Computed properties of Ta5NbC3N3 (Amm2)

The starting structure is that of TaN (P-62m), with 1/6 of the Ta replaced by Nb and 1/2 of the N replaced by C in one ordered arrangement.

How was it computed?
VASP relaxed the cell in r2SCAN, with PBE PAW potentials (C, N, Nb_sv, Ta_pv), a 520 eV cutoff, Gaussian smearing of 0.1 eV. A copy was also relaxed with PBEsol (Quantum ESPRESSO) and the machine-learned potential PET-OMAD-S.

Computing times, on virtual CPUs of a shared Intel Xeon server
Method | k-points | One run
r2SCAN (VASP) | 5×7×7 | not given
r2SCAN (GPAW) | 5×7×7 | 7.3 min on 8 CPUs
PBEsol (Quantum ESPRESSO) | 5×7×7 | not given
PET-OMAD-S | n/a | under 1 s on 1 CPU
One run is the wall time to compute the 12-atom cell from scratch, at fixed geometry with those k-points, plus any analysis of its bands, orbitals and charges, which differs between methods.

The formation energy's elemental references include diamond-cubic C. The density of states is a broadened average over interpolated bands, and can be 20% or more from the value at the Fermi level itself.

Where are the atoms?
data_Ta5NbC3N3
_symmetry_space_group_name_H-M 'Amm2'
_symmetry_Int_Tables_number 38
_cell_length_a 5.873
_cell_length_b 9.149
_cell_length_c 5.273
_cell_angle_alpha 90
_cell_angle_beta 90
_cell_angle_gamma 90
loop_
_atom_site_label
_atom_site_fract_x
_atom_site_fract_y
_atom_site_fract_z
C1 0 0.1962 0.1969
C2 0.5 0 0.6097
N1 0 0 0.6058
N2 0.5 0.1973 0.1953
Nb1 0.5 0 0.0068
Ta1 0 0 0.9939
Ta2 0.249 0.1668 0.4999

What does the calculation predict?
Property | Method and value
Formation energy (eV/atom) | r2SCAN gives −0.855, PBEsol gives −0.812, PET-OMAD-S gives −0.795
Volume per atom (Å³) | r2SCAN gives 11.81, PBEsol gives 11.57, PET-OMAD-S gives 11.61
Bulk modulus (GPa) | PET-OMAD-S gives 280
Density of states within 0.4 eV of E_F (states/eV per atom) | r2SCAN gives 0.31, PBEsol gives 0.34

It has no band gap in r2SCAN.

What is known of its stability?
At 0 K, PET-OMAD-S finds no imaginary vibration in a supercell of 48 atoms.